MnCoFe6 (R-3m)

This crystal was modelled from MnCoNi6 (R-3m; itself made from Ni3Fe by substitution) by replacing Ni by Fe.

How was it computed?
PBEsol: plane-wave DFT (VASP), gave the structure
MACE-MPA-0: machine-learned potential, relaxed for itself

Computing times, on virtual CPUs of a shared server
Method | k-points | One run
PBEsol (VASP) | 10×10×10 | 3.4 min on 16 CPUs
MACE-MPA-0 | n/a | under 1 s on 1 CPU
One run is the wall time to compute the 8-atom cell from scratch, at fixed geometry with those k-points, plus any analysis of its bands, orbitals and charges, which differs between methods.

The density of states is a broadened average over interpolated bands, and can be 20% or more from the value at the Fermi level itself. The formation energy's elemental references include antiferromagnetic fcc Mn. The spins were started parallel, and another order may lie lower.

Where are the atoms?
The crystal is trigonal (R-3m). Its primitive cell in POSCAR format:
MnCoFe6
1.0
1.9695 3.4112 0
-1.9695 3.4112 0
0 -2.2741 6.4574
Mn Co Fe
1 1 6
Direct
0.5 0.5 0.5
0 0 0
0.1252 0.1252 0.3755
0.3749 0.3749 0.1248
0.7503 0.7503 0.2508
0.6251 0.6251 0.8752
0.8748 0.8748 0.6245
0.2497 0.2497 0.7492

What does the calculation predict?
Property | Method and value
Formation energy (eV/atom) | PBEsol gives 0.033, MACE-MPA-0 gives 0.029
Spin moment per atom (μB) | PBEsol gives 2.02
Volume per atom (Å³) | PBEsol gives 10.85, MACE-MPA-0 gives 11.59
Bulk modulus (GPa) | MACE-MPA-0 gives 173
Density of states at E_F (states/eV per atom) | PBEsol gives 0.97

It has no band gap in PBEsol, and the states at the Fermi level are mainly Fe d and Mn d.

What is known of its stability?
At 0 K, MACE-MPA-0 finds no imaginary vibration in a supercell of 64 atoms. In PBEsol it is unstable against its elements.